Relaxed structures: Li10C19PO20

A second P atom was put on C sites at different distances from the first, in P-doped LiC2O2. All runs used one cell of 50 atoms, in which the atoms and the lattice relaxed.

Li10C19PO20 (Cm), spin-polarized, relaxed in HSE06:
{"group": "Cm", "cell": {"a": 13.358, "b": 9.514, "c": 9.218, "beta": 95.09}, "sites": [["C", "2a", 0.039, 0.5, 0.8223], ["C", "2a", 0.0611, 0, 0.5718], ["C", "2a", 0.1461, 0, 0.2326], ["C", "2a", 0.1571, 0.5, 0.9842], ["C", "2a", 0.2378, 0.5, 0.613], ["C", "2a", 0.2678, 0, 0.3864], ["C", "2a", 0.3369, 0, 0.0189], ["C", "2a", 0.4443, 0.5, 0.4078], ["C", "2a", 0.458, 0, 0.1768], ["C", "4b", 0.0025, 0.1084, 0.4899], ["C", "4b", 0.0979, 0.3915, 0.9033], ["C", "4b", 0.2068, 0.1086, 0.3089], ["C", "4b", 0.2939, 0.3843, 0.6823], ["C", "4b", 0.3972, 0.1082, 0.0986], ["Li", "4b", 0.0052, 0.1468, 0.0253], ["Li", "4b", 0.1004, 0.3558, 0.3982], ["Li", "4b", 0.1936, 0.1446, 0.7981], ["Li", "4b", 0.2996, 0.355, 0.1983], ["Li", "4b", 0.4023, 0.1456, 0.5994], ["O", "2a", 0.0309, 0.5, 0.2703], ["O", "2a", 0.0725, 0, 0.1405], ["O", "2a", 0.1293, 0, 0.6729], ["O", "2a", 0.1623, 0.5, 0.5202], ["O", "2a", 0.2271, 0.5, 0.082], ["O", "2a", 0.265, 0, 0.9232], ["O", "2a", 0.3409, 0, 0.4794], ["O", "2a", 0.3718, 0.5, 0.3136], ["O", "2a", 0.4317, 0.5, 0.9204], ["O", "2a", 0.4672, 0, 0.7267], ["O", "4b", 0.0968, 0.26, 0.9047], ["O", "4b", 0.2056, 0.2399, 0.3072], ["O", "4b", 0.2826, 0.2544, 0.6785], ["O", "4b", 0.3972, 0.2394, 0.0999], ["O", "4b", 0.4995, 0.2605, 0.495], ["P", "2a", 0.3912, 0.5, 0.7619]]}

Li10C19PO20 (Cm), spin-polarized, relaxed in PBEsol:
{"group": "Cm", "cell": {"a": 13.51, "b": 9.568, "c": 8.878, "beta": 93.52}, "sites": [["C", "2a", 0.0375, 0.5, 0.823], ["C", "2a", 0.061, 0, 0.5722], ["C", "2a", 0.1455, 0, 0.2337], ["C", "2a", 0.1576, 0.5, 0.9824], ["C", "2a", 0.2377, 0.5, 0.6142], ["C", "2a", 0.2685, 0, 0.3854], ["C", "2a", 0.3364, 0, 0.0206], ["C", "2a", 0.444, 0.5, 0.4065], ["C", "2a", 0.4593, 0, 0.1758], ["C", "4b", 0.0023, 0.1086, 0.489], ["C", "4b", 0.0974, 0.3914, 0.9027], ["C", "4b", 0.2068, 0.1088, 0.309], ["C", "4b", 0.2944, 0.3843, 0.6814], ["C", "4b", 0.3976, 0.1082, 0.0989], ["Li", "4b", 0.0052, 0.147, 0.0268], ["Li", "4b", 0.1009, 0.3558, 0.3979], ["Li", "4b", 0.1935, 0.1446, 0.7997], ["Li", "4b", 0.2997, 0.3552, 0.1966], ["Li", "4b", 0.4016, 0.1462, 0.6002], ["O", "2a", 0.0331, 0.5, 0.2684], ["O", "2a", 0.0714, 0, 0.1423], ["O", "2a", 0.13, 0, 0.673], ["O", "2a", 0.1614, 0.5, 0.5227], ["O", "2a", 0.2285, 0.5, 0.0796], ["O", "2a", 0.2635, 0, 0.926], ["O", "2a", 0.3422, 0, 0.4776], ["O", "2a", 0.3711, 0.5, 0.3125], ["O", "2a", 0.4317, 0.5, 0.9238], ["O", "2a", 0.4645, 0, 0.7289], ["O", "4b", 0.0963, 0.2598, 0.9047], ["O", "4b", 0.2056, 0.2402, 0.3072], ["O", "4b", 0.2831, 0.2542, 0.6779], ["O", "4b", 0.3976, 0.2395, 0.1001], ["O", "4b", 0.4994, 0.2602, 0.4942], ["P", "2a", 0.3925, 0.5, 0.7586]]}

Li10C19PO20 (Cm), spin-polarized, relaxed in r2SCAN:
{"group": "Cm", "cell": {"a": 13.545, "b": 9.538, "c": 8.809, "beta": 93.41}, "sites": [["C", "2a", 0.0373, 0.5, 0.8228], ["C", "2a", 0.0622, 0, 0.5688], ["C", "2a", 0.1468, 0, 0.2327], ["C", "2a", 0.1571, 0.5, 0.9818], ["C", "2a", 0.2375, 0.5, 0.6155], ["C", "2a", 0.269, 0, 0.3846], ["C", "2a", 0.3366, 0, 0.0209], ["C", "2a", 0.4446, 0.5, 0.4053], ["C", "2a", 0.4593, 0, 0.1756], ["C", "4b", 0.0032, 0.1086, 0.4871], ["C", "4b", 0.097, 0.3914, 0.9024], ["C", "4b", 0.2075, 0.1088, 0.3082], ["C", "4b", 0.2938, 0.3842, 0.6835], ["C", "4b", 0.3977, 0.1082, 0.0991], ["Li", "4b", 0.0051, 0.1469, 0.0282], ["Li", "4b", 0.1012, 0.356, 0.3977], ["Li", "4b", 0.1933, 0.1441, 0.7995], ["Li", "4b", 0.2997, 0.3558, 0.1962], ["Li", "4b", 0.4015, 0.1464, 0.5999], ["O", "2a", 0.0332, 0.5, 0.2674], ["O", "2a", 0.0727, 0, 0.1417], ["O", "2a", 0.1304, 0, 0.6708], ["O", "2a", 0.1619, 0.5, 0.5232], ["O", "2a", 0.2279, 0.5, 0.0786], ["O", "2a", 0.2636, 0, 0.9269], ["O", "2a", 0.3426, 0, 0.4763], ["O", "2a", 0.3711, 0.5, 0.3131], ["O", "2a", 0.4286, 0.5, 0.9296], ["O", "2a", 0.4642, 0, 0.7294], ["O", "4b", 0.0958, 0.2596, 0.9045], ["O", "4b", 0.2059, 0.2403, 0.3068], ["O", "4b", 0.2829, 0.254, 0.6781], ["O", "4b", 0.3976, 0.2395, 0.1004], ["O", "4b", 0.4997, 0.2602, 0.4936], ["P", "2a", 0.3899, 0.5, 0.7644]]}

Li10C19PO20 (Cm), spin-polarized, relaxed in r2SCAN+D3(BJ) (doubtful: it relaxed to a cell whose proportions differ from the given one's by over 8%):
{"group": "Cm", "cell": {"a": 13.595, "b": 9.526, "c": 8.616, "beta": 92.65}, "sites": [["C", "2a", 0.0369, 0.5, 0.8222], ["C", "2a", 0.0623, 0, 0.5683], ["C", "2a", 0.1471, 0, 0.2318], ["C", "2a", 0.157, 0.5, 0.9808], ["C", "2a", 0.2376, 0.5, 0.6166], ["C", "2a", 0.269, 0, 0.384], ["C", "2a", 0.3369, 0, 0.0213], ["C", "2a", 0.4445, 0.5, 0.4047], ["C", "2a", 0.4598, 0, 0.1757], ["C", "4b", 0.0032, 0.1087, 0.4864], ["C", "4b", 0.0967, 0.3913, 0.9016], ["C", "4b", 0.2075, 0.1089, 0.3076], ["C", "4b", 0.2938, 0.3841, 0.6845], ["C", "4b", 0.3981, 0.1082, 0.0993], ["Li", "4b", 0.0049, 0.1467, 0.029], ["Li", "4b", 0.1017, 0.3564, 0.3979], ["Li", "4b", 0.1932, 0.1434, 0.8003], ["Li", "4b", 0.2998, 0.3564, 0.1951], ["Li", "4b", 0.4013, 0.1461, 0.5996], ["O", "2a", 0.0337, 0.5, 0.2672], ["O", "2a", 0.0733, 0, 0.1404], ["O", "2a", 0.1304, 0, 0.6707], ["O", "2a", 0.1621, 0.5, 0.5243], ["O", "2a", 0.2279, 0.5, 0.0776], ["O", "2a", 0.2637, 0, 0.9279], ["O", "2a", 0.3427, 0, 0.4752], ["O", "2a", 0.3709, 0.5, 0.313], ["O", "2a", 0.4268, 0.5, 0.9344], ["O", "2a", 0.4636, 0, 0.7295], ["O", "4b", 0.0954, 0.2594, 0.9041], ["O", "4b", 0.2059, 0.2405, 0.3062], ["O", "4b", 0.2832, 0.2536, 0.6784], ["O", "4b", 0.3978, 0.2397, 0.1008], ["O", "4b", 0.4998, 0.26, 0.4932], ["P", "2a", 0.389, 0.5, 0.7661]]}

Li5C9PO10 (Cm), middle pair, relaxed in HSE06:
{"group": "Cm", "cell": {"a": 13.189, "b": 9.519, "c": 9.639, "beta": 95.72}, "sites": [["C", "2a", 0.0395, 0.5, 0.8303], ["C", "2a", 0.0606, 0, 0.5696], ["C", "2a", 0.1496, 0, 0.2351], ["C", "2a", 0.1517, 0.5, 0.9967], ["C", "2a", 0.271, 0, 0.3884], ["C", "2a", 0.329, 0, 0.0116], ["C", "2a", 0.4482, 0.5, 0.4033], ["C", "2a", 0.4504, 0, 0.165], ["C", "4b", 0.0048, 0.1083, 0.4862], ["C", "4b", 0.0952, 0.3917, 0.9138], ["C", "4b", 0.2102, 0.1084, 0.3107], ["C", "4b", 0.3001, 0.3737, 0.7], ["C", "4b", 0.3897, 0.1084, 0.0894], ["Li", "4b", 0.0053, 0.145, 0.0267], ["Li", "4b", 0.0946, 0.355, 0.3734], ["Li", "4b", 0.189, 0.1432, 0.7998], ["Li", "4b", 0.3, 0.3557, 0.2], ["Li", "4b", 0.4111, 0.1431, 0.6001], ["O", "2a", 0.0241, 0.5, 0.2558], ["O", "2a", 0.0759, 0, 0.1442], ["O", "2a", 0.1257, 0, 0.6727], ["O", "2a", 0.1604, 0.5, 0.4817], ["O", "2a", 0.2222, 0.5, 0.0923], ["O", "2a", 0.2571, 0, 0.9179], ["O", "2a", 0.3429, 0, 0.4821], ["O", "2a", 0.3776, 0.5, 0.3079], ["O", "2a", 0.4391, 0.5, 0.9186], ["O", "2a", 0.4745, 0, 0.7271], ["O", "4b", 0.0028, 0.2396, 0.4897], ["O", "4b", 0.0972, 0.2604, 0.9102], ["O", "4b", 0.2087, 0.2395, 0.3083], ["O", "4b", 0.3001, 0.2437, 0.7], ["O", "4b", 0.3912, 0.2395, 0.0918], ["P", "2a", 0.2062, 0.5, 0.6326], ["P", "2a", 0.3941, 0.5, 0.7674]]}

Li5C9PO10 (Cm), middle pair, relaxed in PBEsol:
{"group": "Cm", "cell": {"a": 13.281, "b": 9.574, "c": 9.346, "beta": 94.17}, "sites": [["C", "2a", 0.0385, 0.5, 0.8316], ["C", "2a", 0.0615, 0, 0.5684], ["C", "2a", 0.1485, 0, 0.2369], ["C", "2a", 0.152, 0.5, 0.9981], ["C", "2a", 0.2719, 0, 0.3877], ["C", "2a", 0.3281, 0, 0.0123], ["C", "2a", 0.448, 0.5, 0.4019], ["C", "2a", 0.4515, 0, 0.1631], ["C", "4b", 0.0051, 0.1084, 0.4847], ["C", "4b", 0.0949, 0.3916, 0.9153], ["C", "4b", 0.2101, 0.1084, 0.3112], ["C", "4b", 0.3, 0.3739, 0.7], ["C", "4b", 0.3899, 0.1084, 0.0888], ["Li", "4b", 0.0054, 0.1453, 0.0287], ["Li", "4b", 0.0946, 0.3547, 0.3713], ["Li", "4b", 0.1892, 0.1437, 0.7995], ["Li", "4b", 0.3, 0.3558, 0.2], ["Li", "4b", 0.4108, 0.1437, 0.6005], ["O", "2a", 0.0261, 0.5, 0.2529], ["O", "2a", 0.0739, 0, 0.1471], ["O", "2a", 0.1274, 0, 0.6717], ["O", "2a", 0.1607, 0.5, 0.4795], ["O", "2a", 0.2237, 0.5, 0.0926], ["O", "2a", 0.255, 0, 0.9197], ["O", "2a", 0.345, 0, 0.4803], ["O", "2a", 0.3763, 0.5, 0.3074], ["O", "2a", 0.4394, 0.5, 0.9205], ["O", "2a", 0.4726, 0, 0.7283], ["O", "4b", 0.0028, 0.2399, 0.4889], ["O", "4b", 0.0972, 0.2601, 0.9111], ["O", "4b", 0.2086, 0.2397, 0.3088], ["O", "4b", 0.3, 0.2433, 0.7], ["O", "4b", 0.3914, 0.2397, 0.0912], ["P", "2a", 0.2062, 0.5, 0.6348], ["P", "2a", 0.3938, 0.5, 0.7652]]}

Li5C9PO10 (Cm), middle pair, relaxed in r2SCAN:
{"group": "Cm", "cell": {"a": 13.308, "b": 9.544, "c": 9.294, "beta": 94.12}, "sites": [["C", "2a", 0.0373, 0.5, 0.8337], ["C", "2a", 0.0628, 0, 0.5664], ["C", "2a", 0.1495, 0, 0.2368], ["C", "2a", 0.1513, 0.5, 0.9987], ["C", "2a", 0.2726, 0, 0.3873], ["C", "2a", 0.3274, 0, 0.0127], ["C", "2a", 0.4487, 0.5, 0.4013], ["C", "2a", 0.4504, 0, 0.1632], ["C", "4b", 0.006, 0.1084, 0.4835], ["C", "4b", 0.094, 0.3916, 0.9165], ["C", "4b", 0.2109, 0.1084, 0.311], ["C", "4b", 0.3, 0.3739, 0.7], ["C", "4b", 0.3891, 0.1084, 0.089], ["Li", "4b", 0.005, 0.1451, 0.0301], ["Li", "4b", 0.095, 0.3549, 0.3699], ["Li", "4b", 0.1892, 0.1437, 0.7993], ["Li", "4b", 0.3, 0.3565, 0.2], ["Li", "4b", 0.4108, 0.1437, 0.6007], ["O", "2a", 0.0253, 0.5, 0.2521], ["O", "2a", 0.0747, 0, 0.1479], ["O", "2a", 0.1284, 0, 0.6698], ["O", "2a", 0.1635, 0.5, 0.4755], ["O", "2a", 0.2233, 0.5, 0.0924], ["O", "2a", 0.2544, 0, 0.9206], ["O", "2a", 0.3456, 0, 0.4793], ["O", "2a", 0.3767, 0.5, 0.3078], ["O", "2a", 0.4364, 0.5, 0.9245], ["O", "2a", 0.4717, 0, 0.7302], ["O", "4b", 0.0035, 0.24, 0.4883], ["O", "4b", 0.0965, 0.26, 0.9118], ["O", "4b", 0.2091, 0.2398, 0.3088], ["O", "4b", 0.3, 0.2433, 0.6999], ["O", "4b", 0.3909, 0.2398, 0.0912], ["P", "2a", 0.2074, 0.5, 0.6313], ["P", "2a", 0.3926, 0.5, 0.7687]]}

Li5C9PO10 (Cm), middle pair, relaxed in r2SCAN+D3(BJ):
{"group": "Cm", "cell": {"a": 13.346, "b": 9.532, "c": 9.108, "beta": 93.36}, "sites": [["C", "2a", 0.0366, 0.5, 0.8344], ["C", "2a", 0.0633, 0, 0.5658], ["C", "2a", 0.1494, 0, 0.2369], ["C", "2a", 0.1514, 0.5, 0.9989], ["C", "2a", 0.2728, 0, 0.3865], ["C", "2a", 0.3271, 0, 0.0136], ["C", "2a", 0.4487, 0.5, 0.401], ["C", "2a", 0.4506, 0, 0.1631], ["C", "4b", 0.0063, 0.1085, 0.483], ["C", "4b", 0.0937, 0.3915, 0.9171], ["C", "4b", 0.2108, 0.1085, 0.3107], ["C", "4b", 0.2999, 0.3738, 0.7], ["C", "4b", 0.3892, 0.1085, 0.0893], ["Li", "4b", 0.0045, 0.1448, 0.0314], ["Li", "4b", 0.0956, 0.3552, 0.3685], ["Li", "4b", 0.1889, 0.1432, 0.8], ["Li", "4b", 0.3, 0.3572, 0.2], ["Li", "4b", 0.411, 0.1432, 0.6001], ["O", "2a", 0.0255, 0.5, 0.2516], ["O", "2a", 0.0745, 0, 0.1483], ["O", "2a", 0.1292, 0, 0.6693], ["O", "2a", 0.1659, 0.5, 0.4715], ["O", "2a", 0.2238, 0.5, 0.0916], ["O", "2a", 0.2536, 0, 0.9225], ["O", "2a", 0.3464, 0, 0.4775], ["O", "2a", 0.3764, 0.5, 0.308], ["O", "2a", 0.4346, 0.5, 0.928], ["O", "2a", 0.4707, 0, 0.7309], ["O", "4b", 0.0039, 0.2402, 0.4879], ["O", "4b", 0.0961, 0.2598, 0.9122], ["O", "4b", 0.2091, 0.2399, 0.3085], ["O", "4b", 0.2999, 0.2431, 0.7], ["O", "4b", 0.3909, 0.2399, 0.0914], ["P", "2a", 0.2083, 0.5, 0.6302], ["P", "2a", 0.3915, 0.5, 0.7697]]}

Li5C9PO10 (Cm), far pair, relaxed in HSE06:
{"group": "Cm", "cell": {"a": 12.754, "b": 9.542, "c": 9.809, "beta": 95.19}, "sites": [["C", "2a", 0.0406, 0.5, 0.8163], ["C", "2a", 0.15, 0, 0.2248], ["C", "2a", 0.1562, 0.5, 0.9798], ["C", "2a", 0.2371, 0.5, 0.6173], ["C", "2a", 0.2611, 0, 0.3909], ["C", "2a", 0.3468, 0, 0.023], ["C", "2a", 0.4416, 0.5, 0.4019], ["C", "2a", 0.463, 0, 0.1848], ["C", "4b", 0.0984, 0.392, 0.8977], ["C", "4b", 0.2053, 0.1084, 0.3078], ["C", "4b", 0.2958, 0.3855, 0.6828], ["C", "4b", 0.4045, 0.108, 0.1036], ["C", "4b", 0.4829, 0.3851, 0.4859], ["Li", "4b", 0.0096, 0.1454, 0.02], ["Li", "4b", 0.1006, 0.3565, 0.3999], ["Li", "4b", 0.2054, 0.1448, 0.8115], ["Li", "4b", 0.302, 0.3559, 0.1954], ["Li", "4b", 0.3977, 0.1414, 0.5981], ["O", "2a", 0.0334, 0.5, 0.2806], ["O", "2a", 0.0838, 0, 0.124], ["O", "2a", 0.1323, 0, 0.7057], ["O", "2a", 0.1612, 0.5, 0.5247], ["O", "2a", 0.2246, 0.5, 0.078], ["O", "2a", 0.2783, 0, 0.9243], ["O", "2a", 0.3286, 0, 0.4903], ["O", "2a", 0.3797, 0.5, 0.2938], ["O", "2a", 0.4375, 0.5, 0.9099], ["O", "2a", 0.4705, 0, 0.7194], ["O", "4b", 0.0979, 0.2608, 0.898], ["O", "4b", 0.2049, 0.2394, 0.3061], ["O", "4b", 0.2843, 0.2554, 0.681], ["O", "4b", 0.4043, 0.2388, 0.1016], ["O", "4b", 0.4818, 0.2551, 0.4721], ["P", "2a", 0.0258, 0, 0.6262], ["P", "2a", 0.3967, 0.5, 0.7612]]}

Li5C9PO10 (Cm), far pair, relaxed in PBEsol:
{"group": "Cm", "cell": {"a": 12.905, "b": 9.592, "c": 9.516, "beta": 93.71}, "sites": [["C", "2a", 0.0388, 0.5, 0.817], ["C", "2a", 0.1498, 0, 0.2271], ["C", "2a", 0.156, 0.5, 0.9793], ["C", "2a", 0.2376, 0.5, 0.619], ["C", "2a", 0.2639, 0, 0.3909], ["C", "2a", 0.3447, 0, 0.0254], ["C", "2a", 0.4424, 0.5, 0.3961], ["C", "2a", 0.4643, 0, 0.1837], ["C", "4b", 0.0973, 0.3918, 0.8979], ["C", "4b", 0.2067, 0.1086, 0.3088], ["C", "4b", 0.2963, 0.3851, 0.6839], ["C", "4b", 0.404, 0.108, 0.1043], ["C", "4b", 0.4841, 0.3848, 0.4809], ["Li", "4b", 0.009, 0.1451, 0.0234], ["Li", "4b", 0.1019, 0.3566, 0.3988], ["Li", "4b", 0.2036, 0.1444, 0.8128], ["Li", "4b", 0.3012, 0.3558, 0.1924], ["Li", "4b", 0.3988, 0.1426, 0.5988], ["O", "2a", 0.0367, 0.5, 0.2775], ["O", "2a", 0.082, 0, 0.1273], ["O", "2a", 0.1325, 0, 0.7053], ["O", "2a", 0.1618, 0.5, 0.5264], ["O", "2a", 0.2253, 0.5, 0.077], ["O", "2a", 0.2744, 0, 0.9281], ["O", "2a", 0.333, 0, 0.4892], ["O", "2a", 0.3786, 0.5, 0.2888], ["O", "2a", 0.4345, 0.5, 0.9181], ["O", "2a", 0.4679, 0, 0.7206], ["O", "4b", 0.0966, 0.2604, 0.8984], ["O", "4b", 0.2063, 0.2398, 0.307], ["O", "4b", 0.2848, 0.2549, 0.6809], ["O", "4b", 0.4038, 0.2389, 0.1019], ["O", "4b", 0.482, 0.2546, 0.4668], ["P", "2a", 0.0268, 0, 0.6252], ["P", "2a", 0.3962, 0.5, 0.7639]]}

Li5C9PO10 (Cm), far pair, relaxed in r2SCAN:
{"group": "Cm", "cell": {"a": 12.994, "b": 9.569, "c": 9.349, "beta": 93.2}, "sites": [["C", "2a", 0.0379, 0.5, 0.8171], ["C", "2a", 0.1495, 0, 0.2288], ["C", "2a", 0.1557, 0.5, 0.9774], ["C", "2a", 0.239, 0.5, 0.6204], ["C", "2a", 0.2645, 0, 0.3906], ["C", "2a", 0.3439, 0, 0.0273], ["C", "2a", 0.4425, 0.5, 0.3937], ["C", "2a", 0.4644, 0, 0.1834], ["C", "4b", 0.0966, 0.3918, 0.8971], ["C", "4b", 0.2068, 0.1085, 0.3095], ["C", "4b", 0.2976, 0.3853, 0.6847], ["C", "4b", 0.4037, 0.108, 0.1049], ["C", "4b", 0.4848, 0.385, 0.4785], ["Li", "4b", 0.0087, 0.1449, 0.0256], ["Li", "4b", 0.1024, 0.3573, 0.3993], ["Li", "4b", 0.2034, 0.1441, 0.8132], ["Li", "4b", 0.3006, 0.3562, 0.1911], ["Li", "4b", 0.3989, 0.1427, 0.5981], ["O", "2a", 0.0378, 0.5, 0.2752], ["O", "2a", 0.081, 0, 0.1303], ["O", "2a", 0.1316, 0, 0.7042], ["O", "2a", 0.1624, 0.5, 0.5295], ["O", "2a", 0.2257, 0.5, 0.074], ["O", "2a", 0.2728, 0, 0.9314], ["O", "2a", 0.3344, 0, 0.4874], ["O", "2a", 0.3775, 0.5, 0.2875], ["O", "2a", 0.4343, 0.5, 0.9203], ["O", "2a", 0.4664, 0, 0.7219], ["O", "4b", 0.0958, 0.2604, 0.8977], ["O", "4b", 0.2064, 0.2397, 0.3074], ["O", "4b", 0.2859, 0.2551, 0.6819], ["O", "4b", 0.4034, 0.2388, 0.102], ["O", "4b", 0.4824, 0.2546, 0.4644], ["P", "2a", 0.0275, 0, 0.624], ["P", "2a", 0.3967, 0.5, 0.7648]]}

Li5C9PO10 (Cm), far pair, relaxed in r2SCAN+D3(BJ) (doubtful: it relaxed to a cell whose proportions differ from the given one's by over 8%):
{"group": "Cm", "cell": {"a": 13.085, "b": 9.559, "c": 9.102, "beta": 92.24}, "sites": [["C", "2a", 0.037, 0.5, 0.8171], ["C", "2a", 0.1493, 0, 0.23], ["C", "2a", 0.1556, 0.5, 0.9763], ["C", "2a", 0.2401, 0.5, 0.6217], ["C", "2a", 0.2653, 0, 0.3905], ["C", "2a", 0.3429, 0, 0.0288], ["C", "2a", 0.4428, 0.5, 0.3904], ["C", "2a", 0.4648, 0, 0.1829], ["C", "4b", 0.096, 0.3917, 0.8965], ["C", "4b", 0.207, 0.1086, 0.3101], ["C", "4b", 0.2985, 0.3852, 0.6857], ["C", "4b", 0.4033, 0.1079, 0.1054], ["C", "4b", 0.4857, 0.3848, 0.4752], ["Li", "4b", 0.0082, 0.1446, 0.0282], ["Li", "4b", 0.1034, 0.3583, 0.3993], ["Li", "4b", 0.2025, 0.1433, 0.8141], ["Li", "4b", 0.3003, 0.3567, 0.1892], ["Li", "4b", 0.3993, 0.1424, 0.5979], ["O", "2a", 0.0391, 0.5, 0.2729], ["O", "2a", 0.0804, 0, 0.1319], ["O", "2a", 0.131, 0, 0.7039], ["O", "2a", 0.1633, 0.5, 0.5316], ["O", "2a", 0.2259, 0.5, 0.0722], ["O", "2a", 0.271, 0, 0.9341], ["O", "2a", 0.3361, 0, 0.4857], ["O", "2a", 0.3765, 0.5, 0.2851], ["O", "2a", 0.4321, 0.5, 0.9262], ["O", "2a", 0.4649, 0, 0.7228], ["O", "4b", 0.095, 0.2602, 0.8974], ["O", "4b", 0.2067, 0.2399, 0.3077], ["O", "4b", 0.2868, 0.2548, 0.6828], ["O", "4b", 0.403, 0.2388, 0.1019], ["O", "4b", 0.483, 0.2543, 0.4613], ["P", "2a", 0.0281, 0, 0.6233], ["P", "2a", 0.3963, 0.5, 0.767]]}
